Relaxed structures: BeZn3S2Se2

One point defect at a time was put into BeZn3S2Se2: Be vacancy; S vacancy. The perfect cell has 32 atoms. Its lattice was held, and the atoms relaxed.

BeZn3S2Se2 (Cmm2), relaxed in r2SCAN (our DFT code):
{"group": "Cmm2", "cell": {"a": 7.616, "b": 7.659, "c": 5.398}, "sites": [["Be", "2a", 0, 0, 0.9851], ["S", "4d", 0.2356, 0, 0.7633], ["Se", "4e", 0, 0.2365, 0.2357], ["Zn", "2b", 0, 0.5, 0.9895], ["Zn", "4c", 0.25, 0.25, 0.5137]]}

BeZn3S2Se2 (Cmm2), relaxed in r2SCAN+D4 (our DFT code):
{"group": "Cmm2", "cell": {"a": 7.587, "b": 7.631, "c": 5.377}, "sites": [["Be", "2a", 0, 0, 0.9852], ["S", "4d", 0.2355, 0, 0.7633], ["Se", "4e", 0, 0.2364, 0.2356], ["Zn", "2b", 0, 0.5, 0.9892], ["Zn", "4c", 0.25, 0.25, 0.5139]]}

A neutral Be vacancy in BeZn3S2Se2 (Cmm2), 32-atom cell, spin-polarized, relaxed in r2SCAN (our DFT code):
{"group": "Fmm2", "cell": {"a": 15.231, "b": 15.319, "c": 10.795}, "sites": [["Be", "4a", 0, 0, 0.5068], ["Be", "8b", 0.25, 0.25, 0.0073], ["S", "8d", 0.116, 0, 0.6176], ["S", "8d", 0.1262, 0, 0.124], ["S", "16e", 0.132, 0.2493, 0.1179], ["Se", "8c", 0, 0.1149, 0.8807], ["Se", "8c", 0, 0.1195, 0.38], ["Se", "16e", 0.2484, 0.1317, 0.8831], ["Zn", "8c", 0, 0.2466, 0.0036], ["Zn", "8d", 0.2491, 0, 0.5088], ["Zn", "16e", 0.1227, 0.1257, 0.7424], ["Zn", "16e", 0.1273, 0.1228, 0.2419]]}

A neutral Be vacancy in BeZn3S2Se2 (Cmm2), 32-atom cell, spin-polarized, relaxed in PBEsol (VASP):
{"group": "Fmm2", "cell": {"a": 15.143, "b": 15.232, "c": 10.741}, "sites": [["Be", "4a", 0, 0, 0.5066], ["Be", "8b", 0.25, 0.25, 0.0076], ["S", "8d", 0.1159, 0, 0.6181], ["S", "8d", 0.1238, 0, 0.1211], ["S", "16e", 0.1318, 0.2493, 0.1178], ["Se", "8c", 0, 0.1115, 0.8848], ["Se", "8c", 0, 0.1193, 0.38], ["Se", "16e", 0.2483, 0.1318, 0.883], ["Zn", "8c", 0, 0.2461, 0.0022], ["Zn", "8d", 0.2492, 0, 0.5096], ["Zn", "16e", 0.1213, 0.126, 0.7431], ["Zn", "16e", 0.1273, 0.1224, 0.2409]]}

A neutral Be vacancy in BeZn3S2Se2 (Cmm2), 32-atom cell, spin-polarized, relaxed in r2SCAN+D4 (our DFT code):
{"group": "Fmm2", "cell": {"a": 15.174, "b": 15.263, "c": 10.755}, "sites": [["Be", "4a", 0, 0, 0.5067], ["Be", "8b", 0.25, 0.25, 0.0073], ["S", "8d", 0.1161, 0, 0.6176], ["S", "8d", 0.1251, 0, 0.1231], ["S", "16e", 0.132, 0.2494, 0.118], ["Se", "8c", 0, 0.1138, 0.8819], ["Se", "8c", 0, 0.1196, 0.3802], ["Se", "16e", 0.2485, 0.1317, 0.883], ["Zn", "8c", 0, 0.2463, 0.0034], ["Zn", "8d", 0.2494, 0, 0.5089], ["Zn", "16e", 0.1224, 0.1256, 0.7427], ["Zn", "16e", 0.1271, 0.1228, 0.2415]]}

A neutral S vacancy in BeZn3S2Se2 (Cmm2), 32-atom cell, relaxed in r2SCAN (our DFT code):
31
Lattice="0 7.6156 -5.3976 0 7.6156 5.3976 7.6593 0 5.3976" pbc="T T T"
Be 0.031 7.597 -5.317
S 0.098 5.85 -4.076
Se 1.807 7.625 -1.277
Se 1.998 11.439 -1.264
Be 3.83 10.901 -0.242
Be 3.83 3.802 0.039
Zn 3.83 7.559 0.046
Zn 0.053 3.864 0.069
S 3.83 2.024 1.277
S 3.83 5.588 1.297
S 0.009 9.43 1.275
S 3.83 9.571 1.304
Zn 2.341 13.511 2.429
Zn 1.911 1.908 2.606
Zn 1.881 5.777 2.632
Zn 5.778 5.777 2.632
Zn 1.896 9.523 2.695
Zn 5.763 9.523 2.695
Se 2.053 11.543 4.032
Se 5.606 11.543 4.032
Se 5.852 0.01 4.12
Se 5.662 3.824 4.133
Se 1.913 7.604 4.238
Se 5.746 7.604 4.238
Be 7.629 7.597 5.478
Zn 7.606 11.48 5.466
Zn 3.83 7.311 5.91
S 7.651 1.814 6.672
S 7.561 5.85 6.719
Zn 5.318 5.895 7.827
Zn 5.749 9.524 8.003

A neutral S vacancy in BeZn3S2Se2 (Cmm2), 32-atom cell, relaxed in PBEsol (VASP):
31
Lattice="0 7.5716 -5.3704 0 7.5716 5.3704 7.616 0 5.3704" pbc="T T T"
Be 0.029 7.552 -5.288
Se 1.792 7.574 -1.272
Se 1.983 11.376 -1.26
Be 3.808 10.85 -0.229
Be 3.808 3.778 0.041
Zn 3.808 7.519 0.046
Zn 0.056 3.844 0.07
S 3.808 2.006 1.265
S 3.808 5.552 1.289
S 0.009 9.372 1.265
S 3.808 9.512 1.305
S 0.108 13.389 1.319
Zn 2.344 13.431 2.405
Zn 1.902 1.895 2.593
Zn 1.867 5.746 2.614
Zn 5.749 5.746 2.614
Zn 1.884 9.468 2.683
Zn 5.732 9.468 2.683
Se 2.048 11.484 4.011
Se 5.568 11.484 4.011
Se 5.633 3.805 4.11
Se 1.905 7.559 4.224
Se 5.711 7.559 4.224
Zn 7.56 11.415 5.44
Be 7.587 7.552 5.453
Zn 3.808 7.264 5.883
S 7.607 1.801 6.635
S 7.508 5.817 6.689
Zn 5.272 5.86 7.775
Zn 5.714 9.467 7.963
Se 5.824 7.574 9.468

A neutral S vacancy in BeZn3S2Se2 (Cmm2), 32-atom cell, relaxed in r2SCAN+D4 (our DFT code):
31
Lattice="0 7.587 -5.3775 0 7.587 5.3775 7.6313 0 5.3775" pbc="T T T"
Be 0.03 7.568 -5.297
S 0.104 5.828 -4.058
Se 1.8 7.593 -1.274
Se 1.99 11.399 -1.258
Be 3.816 10.868 -0.237
Be 3.816 3.786 0.038
Zn 3.816 7.533 0.047
Zn 0.055 3.851 0.07
S 3.816 2.013 1.27
S 3.816 5.566 1.293
S 0.009 9.394 1.269
S 3.816 9.537 1.302
Zn 2.345 13.457 2.413
Zn 1.904 1.901 2.597
Zn 1.872 5.756 2.62
Zn 5.759 5.756 2.62
Zn 1.889 9.487 2.686
Zn 5.743 9.487 2.686
Se 2.046 11.503 4.016
Se 5.585 11.503 4.016
Se 5.642 3.812 4.119
Se 1.908 7.575 4.224
Se 5.723 7.575 4.224
Zn 7.576 11.438 5.447
Be 7.601 7.568 5.458
Zn 3.816 7.278 5.886
S 7.622 1.807 6.647
S 7.528 5.828 6.697
Zn 5.286 5.87 7.79
Zn 5.727 9.488 7.975
Se 5.832 7.593 9.481
